Relaxed structures: TiNiCuAl

Hydrostatic pressure was applied to TiNiCuAl. The atoms and the lattice relaxed at each pressure.

TiNiCuAl (F-43m), relaxed in SCAN (VASP):
{"group": "F-43m", "cell": {"a": 5.886}, "sites": [["Al", "4b", 0, 0, 0.5], ["Cu", "4d", 0.25, 0.25, 0.75], ["Ni", "4c", 0.25, 0.25, 0.25], ["Ti", "4a", 0, 0, 0]]}

TiNiCuAl (F-43m), relaxed in rMS-RPBEl (VASP):
{"group": "F-43m", "cell": {"a": 5.935}, "sites": [["Al", "4b", 0, 0, 0.5], ["Cu", "4c", 0.25, 0.25, 0.25], ["Ni", "4d", 0.25, 0.25, 0.75], ["Ti", "4a", 0, 0, 0]]}

TiNiCuAl (F-43m), at 4 GPa, relaxed in r2SCAN (our DFT code):
{"group": "F-43m", "cell": {"a": 5.863}, "sites": [["Al", "4b", 0, 0, 0.5], ["Cu", "4d", 0.25, 0.25, 0.75], ["Ni", "4c", 0.25, 0.25, 0.25], ["Ti", "4a", 0, 0, 0]]}

TiNiCuAl (F-43m), at 4 GPa, relaxed in PBEsol (our DFT code):
{"group": "F-43m", "cell": {"a": 5.843}, "sites": [["Al", "4b", 0, 0, 0.5], ["Cu", "4c", 0.25, 0.25, 0.25], ["Ni", "4d", 0.25, 0.25, 0.75], ["Ti", "4a", 0, 0, 0]]}

TiNiCuAl (F-43m), at 4 GPa, relaxed in SCAN (VASP):
{"group": "F-43m", "cell": {"a": 5.842}, "sites": [["Al", "4b", 0, 0, 0.5], ["Cu", "4d", 0.25, 0.25, 0.75], ["Ni", "4c", 0.25, 0.25, 0.25], ["Ti", "4a", 0, 0, 0]]}

TiNiCuAl (F-43m), at 4 GPa, relaxed in rMS-RPBEl (VASP):
{"group": "F-43m", "cell": {"a": 5.888}, "sites": [["Al", "4b", 0, 0, 0.5], ["Cu", "4d", 0.25, 0.25, 0.75], ["Ni", "4c", 0.25, 0.25, 0.25], ["Ti", "4a", 0, 0, 0]]}

TiNiCuAl (F-43m), at 4 GPa, relaxed in HSE06 (our DFT code):
{"group": "F-43m", "cell": {"a": 5.871}, "sites": [["Al", "4b", 0, 0, 0.5], ["Cu", "4c", 0.25, 0.25, 0.25], ["Ni", "4d", 0.25, 0.25, 0.75], ["Ti", "4a", 0, 0, 0]]}

TiNiCuAl (F-43m), at 8 GPa, relaxed in r2SCAN (our DFT code):
{"group": "F-43m", "cell": {"a": 5.823}, "sites": [["Al", "4b", 0, 0, 0.5], ["Cu", "4c", 0.25, 0.25, 0.25], ["Ni", "4d", 0.25, 0.25, 0.75], ["Ti", "4a", 0, 0, 0]]}

TiNiCuAl (F-43m), at 8 GPa, relaxed in PBEsol (our DFT code):
{"group": "F-43m", "cell": {"a": 5.802}, "sites": [["Al", "4b", 0, 0, 0.5], ["Cu", "4c", 0.25, 0.25, 0.25], ["Ni", "4d", 0.25, 0.25, 0.75], ["Ti", "4a", 0, 0, 0]]}

TiNiCuAl (F-43m), at 8 GPa, relaxed in SCAN (VASP):
{"group": "F-43m", "cell": {"a": 5.802}, "sites": [["Al", "4b", 0, 0, 0.5], ["Cu", "4c", 0.25, 0.25, 0.25], ["Ni", "4d", 0.25, 0.25, 0.75], ["Ti", "4a", 0, 0, 0]]}

TiNiCuAl (F-43m), at 8 GPa, relaxed in rMS-RPBEl (VASP):
{"group": "F-43m", "cell": {"a": 5.844}, "sites": [["Al", "4b", 0, 0, 0.5], ["Cu", "4d", 0.25, 0.25, 0.75], ["Ni", "4c", 0.25, 0.25, 0.25], ["Ti", "4a", 0, 0, 0]]}

TiNiCuAl (F-43m), at 8 GPa, relaxed in HSE06 (our DFT code):
{"group": "F-43m", "cell": {"a": 5.829}, "sites": [["Al", "4b", 0, 0, 0.5], ["Cu", "4c", 0.25, 0.25, 0.25], ["Ni", "4d", 0.25, 0.25, 0.75], ["Ti", "4a", 0, 0, 0]]}

TiNiCuAl (F-43m), at 12 GPa, relaxed in r2SCAN (our DFT code):
{"group": "F-43m", "cell": {"a": 5.785}, "sites": [["Al", "4b", 0, 0, 0.5], ["Cu", "4c", 0.25, 0.25, 0.25], ["Ni", "4d", 0.25, 0.25, 0.75], ["Ti", "4a", 0, 0, 0]]}

TiNiCuAl (F-43m), at 12 GPa, relaxed in PBEsol (our DFT code):
{"group": "F-43m", "cell": {"a": 5.765}, "sites": [["Al", "4b", 0, 0, 0.5], ["Cu", "4c", 0.25, 0.25, 0.25], ["Ni", "4d", 0.25, 0.25, 0.75], ["Ti", "4a", 0, 0, 0]]}

TiNiCuAl (F-43m), at 12 GPa, relaxed in LDA (VASP):
{"group": "F-43m", "cell": {"a": 5.718}, "sites": [["Al", "4b", 0, 0, 0.5], ["Cu", "4c", 0.25, 0.25, 0.25], ["Ni", "4d", 0.25, 0.25, 0.75], ["Ti", "4a", 0, 0, 0]]}

TiNiCuAl (F-43m), at 12 GPa, relaxed in SCAN (VASP):
{"group": "F-43m", "cell": {"a": 5.765}, "sites": [["Al", "4b", 0, 0, 0.5], ["Cu", "4d", 0.25, 0.25, 0.75], ["Ni", "4c", 0.25, 0.25, 0.25], ["Ti", "4a", 0, 0, 0]]}

TiNiCuAl (F-43m), at 12 GPa, relaxed in rMS-RPBEl (VASP):
{"group": "F-43m", "cell": {"a": 5.805}, "sites": [["Al", "4b", 0, 0, 0.5], ["Cu", "4d", 0.25, 0.25, 0.75], ["Ni", "4c", 0.25, 0.25, 0.25], ["Ti", "4a", 0, 0, 0]]}

TiNiCuAl (F-43m), at 12 GPa, relaxed in HSE06 (our DFT code):
{"group": "F-43m", "cell": {"a": 5.791}, "sites": [["Al", "4b", 0, 0, 0.5], ["Cu", "4d", 0.25, 0.25, 0.75], ["Ni", "4c", 0.25, 0.25, 0.25], ["Ti", "4a", 0, 0, 0]]}
